Relaxed structures: Hf5Ge3

Biaxial strain was applied to Hf5Ge3 in the (10-10) plane. Positive strain is tensile. The atoms and the rest of the lattice relaxed, so that the only stress is the imposed one.

Hf5Ge3 (P63/mcm), -0.5% biaxial strain in the (10-10) plane, relaxed in r2SCAN (VASP):
{"group": "Cmcm", "cell": {"a": 13.802, "b": 7.905, "c": 5.494}, "sites": [["Ge", "4c", 0, 0.3896, 0.25], ["Ge", "8g", 0.1945, 0.1944, 0.75], ["Hf", "4c", 0, 0.2509, 0.75], ["Hf", "8e", 0.1665, 0.5, 0], ["Hf", "8g", 0.1266, 0.1269, 0.25]]}

Hf5Ge3 (P63/mcm), -0.5% biaxial strain in the (10-10) plane, relaxed in PBE (GPAW):
{"group": "Cmcm", "cell": {"a": 13.903, "b": 7.96, "c": 5.542}, "sites": [["Ge", "4c", 0, 0.3906, 0.25], ["Ge", "8g", 0.195, 0.1948, 0.75], ["Hf", "4c", 0, 0.2497, 0.75], ["Hf", "8e", 0.1665, 0.5, 0], ["Hf", "8g", 0.1261, 0.1265, 0.25]]}

Hf5Ge3 (P63/mcm), -1% biaxial strain in the (10-10) plane, relaxed in r2SCAN (VASP):
{"group": "Cmcm", "cell": {"a": 13.847, "b": 7.865, "c": 5.467}, "sites": [["Ge", "4c", 0, 0.3902, 0.25], ["Ge", "8g", 0.1945, 0.1941, 0.75], ["Hf", "4c", 0, 0.2487, 0.75], ["Hf", "8e", 0.1662, 0.5, 0], ["Hf", "8g", 0.1268, 0.1274, 0.25]]}

Hf5Ge3 (P63/mcm), -1% biaxial strain in the (10-10) plane, relaxed in PBE (GPAW):
{"group": "Cmcm", "cell": {"a": 13.95, "b": 7.92, "c": 5.514}, "sites": [["Ge", "4c", 0, 0.3911, 0.25], ["Ge", "8g", 0.195, 0.1945, 0.75], ["Hf", "4c", 0, 0.2475, 0.75], ["Hf", "8e", 0.1662, 0.5, 0], ["Hf", "8g", 0.1263, 0.127, 0.25]]}

Hf5Ge3 (P63/mcm), -1.5% biaxial strain in the (10-10) plane, relaxed in r2SCAN (VASP):
{"group": "Cmcm", "cell": {"a": 13.892, "b": 7.825, "c": 5.439}, "sites": [["Ge", "4c", 0, 0.3907, 0.25], ["Ge", "8g", 0.1946, 0.1939, 0.75], ["Hf", "4c", 0, 0.2466, 0.75], ["Hf", "8e", 0.166, 0.5, 0], ["Hf", "8g", 0.1269, 0.1279, 0.25]]}

Hf5Ge3 (P63/mcm), -1.5% biaxial strain in the (10-10) plane, relaxed in PBE (GPAW):
{"group": "Cmcm", "cell": {"a": 13.997, "b": 7.88, "c": 5.486}, "sites": [["Ge", "4c", 0, 0.3917, 0.25], ["Ge", "8g", 0.195, 0.1942, 0.75], ["Hf", "4c", 0, 0.2453, 0.75], ["Hf", "8e", 0.166, 0.5, 0], ["Hf", "8g", 0.1265, 0.1275, 0.25]]}

Hf5Ge3 (P63/mcm), -1.5% biaxial strain in the (10-10) plane, other dimensions held, relaxed in r2SCAN (VASP):
{"group": "Cmcm", "cell": {"a": 13.76, "b": 7.825, "c": 5.439}, "sites": [["Ge", "4c", 0, 0.3906, 0.25], ["Ge", "8g", 0.1948, 0.1944, 0.75], ["Hf", "4c", 0, 0.2482, 0.75], ["Hf", "8e", 0.1663, 0.5, 0], ["Hf", "8g", 0.1263, 0.127, 0.25]]}

Hf5Ge3 (P63/mcm), -1.5% biaxial strain in the (10-10) plane, other dimensions held, relaxed in PBE (GPAW):
{"group": "Cmcm", "cell": {"a": 13.856, "b": 7.88, "c": 5.486}, "sites": [["Ge", "4c", 0, 0.3915, 0.25], ["Ge", "8g", 0.1952, 0.1948, 0.75], ["Hf", "4c", 0, 0.2471, 0.75], ["Hf", "8e", 0.1663, 0.5, 0], ["Hf", "8g", 0.1259, 0.1265, 0.25]]}
